Computed properties of Co2InB2 (Cmmm)

Co2InB2 was modelled from Fe2AlB2 (Cmmm) by replacing Al by In, then replacing Fe by Co.

Method
Structure relaxed by r2SCAN in our DFT code. Also run on that structure: PBEsol+SOC (VASP). Relaxed separately: the hybrid HSE06 (our DFT code) and PBEsol (our DFT code).

Computing times, on virtual CPUs of a shared AMD EPYC server
Method | k-points | One run
r2SCAN (our DFT code) | 11×10×3 | 65 s on 1 CPU
r2SCAN (VASP) | 11×10×3 | not given
PBEsol (our DFT code) | 11×10×3 | 40 s on 1 CPU
PBEsol+SOC (VASP) | 11×10×3 | not given
mTASK (VASP) | 11×10×3 | not given
LAK (VASP) | 11×10×3 | not given
HSE06 (our DFT code) | 10×10×3 | 60 s on 4 CPUs
One run is the wall time to compute the 10-atom cell from scratch, at fixed geometry with those k-points, plus any analysis of its bands, orbitals and charges, which differs between methods.

The properties listed below are for a state with no moment on Co. HSE06 tends to make a metal's bands too wide and its moments too large, so a GGA is often nearer to measurement. The density of states is a broadened average over interpolated bands, and can be 20% or more from the value at the Fermi level itself.

Structure
data_Co2InB2
_symmetry_space_group_name_H-M 'Cmmm'
_symmetry_Int_Tables_number 65
_cell_length_a 3.001
_cell_length_b 11.803
_cell_length_c 2.867
_cell_angle_alpha 90
_cell_angle_beta 90
_cell_angle_gamma 90
loop_
_atom_site_label
_atom_site_fract_x
_atom_site_fract_y
_atom_site_fract_z
B1 0 0.2877 0.5
In1 0 0.5 0.5
Co1 0 0.1622 0

Properties
Property | r2SCAN | HSE06 | PBEsol | PBEsol+SOC
Formation energy (eV/atom) | −0.001 | 0.147 | −0.145 | n/a
Volume per atom (Å³) | 10.16 | 10.02 | 10.05 | n/a
Bulk modulus (GPa) | n/a | 203 | 196 | n/a
Density of states within 0.4 eV of E_F (states/eV per atom) | 0.48 | 0.31 | 0.52 | 0.52
Shear modulus (GPa) | n/a | 76 | 62 | n/a
Debye temperature from elasticity (K) | n/a | 466 | 421 | n/a

It has no band gap in r2SCAN, and the states at the Fermi level are mainly Co d. It has none in HSE06 either.

Stability
At 0 K, r2SCAN finds no imaginary vibration at the zone centre, though the machine-learned potential PET-OMat-S finds it unstable, with imaginary vibration in a supercell of 40 atoms (down to 79i cm⁻¹).